Relaxed structures: Sr3CrN3

Films of Sr3CrN3 with (0001) faces were cut to different thicknesses. Each has the bulk's composition, and bare surfaces. Indices refer to the conventional cell of the ordered crystal (P63/m). The in-plane lattice was held at the bulk's, and all atoms relaxed.

The (0001) surface of Sr3CrN3 (P63/m), 5.2 Å film, relaxed in PBE (Quantum ESPRESSO) (doubtful):
14
Lattice="7.8216 0 0 -3.9108 6.7737 0 0 0 15.6215" pbc="T T F"
Sr 5.385 0.5 6.515
Sr 1.651 1.86 6.515
Sr 4.696 4.414 6.515
N -0.771 2.972 6.61
N 1.722 4.62 6.61
N -0.952 5.955 6.61
Cr 0 4.516 6.715
Cr 3.911 2.258 8.907
N 4.863 0.818 9.011
N 2.188 2.153 9.011
N 4.682 3.802 9.011
Sr -0.785 2.36 9.106
Sr 2.26 4.914 9.106
Sr -1.474 6.274 9.106
